SnSiS2Se2 (C2)

The starting structure is that of SnS2 (I-42d), with half of the Sn replaced by Si and half of the S replaced by Se in one ordered arrangement.

How was it computed?
We optimised the atoms and lattice with plane-wave PBEsol in our DFT code, keeping the symmetry. For comparison we relaxed it with the machine-learned potential PET-OMat-S.

Computing times, on virtual CPUs of a shared Intel Xeon (Granite Rapids) server
Method | k-points | One run
PBEsol (our DFT code) | 5×5×6 | 78 s on 1 CPU
r2SCAN (VASP) | 5×5×6 | not given
HSE06 (our DFT code) | 3×3×4 | 3.5 min on 1 CPU
PET-OMat-S | n/a | under 1 s on 1 CPU
One run is the wall time to compute the 6-atom cell from scratch, at fixed geometry with those k-points, plus any analysis of its bands, orbitals and charges, which differs between methods.

The formation energy's elemental references include the S8 molecule.

Where are the atoms?
The crystal is monoclinic (C2). Its primitive cell in extended XYZ format, in Å:
6
Lattice="4.0782 -4.7243 0.0707 4.0782 4.7243 0.0707 -4.0077 0 4.0436" pbc="T T T"
Si 4.078 4.683 0.071
S 4.064 -1.104 2.339
S 0.085 -1.104 1.846
Se 6.203 1.124 0.271
Se -2.054 1.124 3.914
Sn 2.074 2.363 2.093

Si has 2 S at 2.13 and 2 Se at 2.28 Å; Sn has 2 S at 2.44 and 2 Se at 2.55 Å.

What does the calculation predict?
Formation energy (eV/atom): PBEsol gives −0.431, PET-OMat-S gives −0.439
Bulk modulus (GPa): PET-OMat-S gives 19

What is known of its stability?
At 0 K, PET-OMat-S finds no imaginary vibration in a supercell of 48 atoms.